Cs3In2I5 (C2/m)

This crystal was derived from Tl3In2I5 (C2/m) by replacing Tl by Cs.

The geometry is from HSE06 (our DFT code, 420 eV cutoff) under symmetry constraints. Single-point runs followed with r2SCAN+SOC (our DFT code). Values from r2SCAN (our DFT code) and the machine-learned potential PET-MAD-S 1.6 follow a separate relaxation.

Computing times, on virtual CPUs of a shared AMD EPYC server
Method | k-points | One run
HSE06 (our DFT code) | 6×6×6 | 61 s on 16 CPUs
r2SCAN (our DFT code) | 6×6×6 | 1.8 min on 2 CPUs
MS0 (VASP) | 6×6×6 | not given
r2SCAN+SOC (our DFT code) | 6×6×6 | 1.8 min on 8 CPUs
HSEsol (our DFT code) | 3×3×3 | 71 s on 2 CPUs
PET-MAD-S 1.6 | n/a | under 1 s on 1 CPU
One run is the wall time to compute the 10-atom cell from scratch, at fixed geometry with those k-points, plus any analysis of its bands, orbitals and charges, which differs between methods.

The formation energy's elemental references include the I2 molecule.

Property | Method and value
Band gap (eV) | HSE06 gives 3.18, r2SCAN gives 2.69, r2SCAN+SOC gives 2.70
Formation energy (eV/atom) | HSE06 gives −1.272, r2SCAN gives −1.371, PET-MAD-S 1.6 gives −1.364
Volume per atom (Å³) | HSE06 gives 52.69, r2SCAN gives 51.74, PET-MAD-S 1.6 gives 50.86
Bulk modulus (GPa) | PET-MAD-S 1.6 gives 10
Harmonic-mean electron mass (m_e) | r2SCAN gives 0.809
Harmonic-mean hole mass (m_e) | r2SCAN gives 2.04
Shear modulus (GPa) | PET-MAD-S 1.6 gives 4

In HSE06 the gap is indirect.

At 0 K, PBEsol in our DFT code finds no imaginary vibration at the zone centre, though PET-MAD-S 1.6 finds a vibration that is very soft or unstable.

{"space_group": "C2/m (No. 12)", "abc_angstrom": [17.581, 5.311, 12.95], "angles": [90, 119.35, 90], "sites": [["In", "4i", 0.4044, 0, 0.5947], ["I", "2c", 0, 0, 0.5], ["I", "4i", 0.1908, 0, 0.3233], ["I", "4i", 0.4057, 0, 0.1177], ["Cs", "2a", 0, 0, 0], ["Cs", "4i", 0.208, 0, 0.791]]}

Cs has 6 I at 3.75 to 3.95 Å; In has 6 I at 3.57 to 3.68 Å.